Orthorhombic PbH3F from first principles

This crystal was modelled from CH3F (P21/c) by replacing C by Pb.

We optimised the atoms and lattice with plane-wave HSE06+D3 in VASP, keeping the symmetry. For comparison we relaxed it with r2SCAN+D3(BJ) (our DFT code).

Computing times, on virtual CPUs of a shared AMD EPYC server
Method | k-points | One run
HSE06+D3 (VASP) | 4×2×3 | not given
r2SCAN+D3(BJ) (our DFT code) | 4×2×3 | 49 s on 1 CPU
SCAN (GPAW) | 4×2×3 | not given
rMS-RPBEl (VASP) | 4×2×3 | not given
HSE12s (VASP) | 2×1×2 | not given
HSE06+BSE (VASP) | 5×2×3 | not given
One run is the wall time to compute the 20-atom cell from scratch, at fixed geometry with those k-points, plus any analysis of its bands, orbitals and charges, which differs between methods. Semilocal runs correct the energies, forces and stresses of HSE06+D3 (VASP) for a coarse k-mesh, and a single run's time leaves them out. The time of a method with +BSE in its name includes its semilocal bands and screening, but not the run whose gap it borrows.

An atom moved by 0.9 Å as the cell relaxed, so its bonds may not be those that it was built with. The cell's proportions changed by 23% as it relaxed. Spin-orbit coupling is left out of the properties listed below, though the crystal holds Pb. HSE06+D3 (VASP): In tests on layered crystals, this functional mostly had a layer's own lattice within 1%, but put the layers 2 to 3% too far apart. The HSE06+D3 k-mesh is coarse, which can put its gap about 0.05 eV off.

The crystal is orthorhombic (Pnma). Its primitive cell in extended XYZ format, in Å:
20
Lattice="4.7567 0 -0.5046 0 8.4369 0 -3.8986 0 8.5931" pbc="T T T"
H -0.022 5.526 3.562
H 2.829 1.307 0.23
H 0.88 2.911 4.526
H -1.971 7.13 7.859
H 4.417 5.526 0.061
H -1.61 1.307 3.731
H -3.559 2.911 8.027
H 2.468 7.13 4.358
H 2.23 4.489 1.808
H 0.577 0.271 1.984
H -1.372 3.948 6.28
H 0.281 8.166 6.105
Pb -0.951 5.192 2.146
Pb 3.758 0.974 1.646
Pb 1.809 3.245 5.943
Pb -2.9 7.463 6.442
F 2.885 7.287 1.739
F -0.078 3.069 2.053
F -2.027 1.15 6.35
F 0.936 5.368 6.035

Property | Method and value
Band gap (eV) | HSE06+D3 gives 5.63, r2SCAN+D3(BJ) gives 4.51
Formation energy (eV/atom) | r2SCAN+D3(BJ) gives −0.273
Volume per atom (Å³) | HSE06+D3 gives 16.41, r2SCAN+D3(BJ) gives 15.11
Harmonic-mean electron mass (m_e) | HSE06+D3 gives 0.544, r2SCAN+D3(BJ) gives 0.513

In HSE06+D3 the gap is indirect; the valence edge is mainly H s and Pb p. The machine-learned potential SevenNet-0+D3(BJ) has no result, as it relaxes the crystal to another structure. Excitons were added by the Bethe-Salpeter equation (HSE06+BSE, in VASP), on PBEsol bands moved rigidly to the gap of HSE06+D3. In tests, such excitons' binding energies lay up to 35% above those of published calculations. The ions are held still. In a polar crystal their screening weakens the real binding, at times severalfold if it is well under 1 eV. The equation's k-mesh and limited bands can put its refractive index 5% off, or 10% near the absorption edge. HSE06's gap is often 1 to 3 eV too narrow in a wide-gap crystal, and about 1 eV in a thin film, which puts the excitons too low by as much, and an index up to 15% too high. In HSE06+BSE, the lowest direct exciton's binding energy is 1.16 eV and the mean refractive index at 589 nm is 1.88. The binding energy counts from the smallest direct gap, and that exciton is dark or weak.

At 0 K, rVV10 in our DFT code finds no imaginary vibration at the zone centre.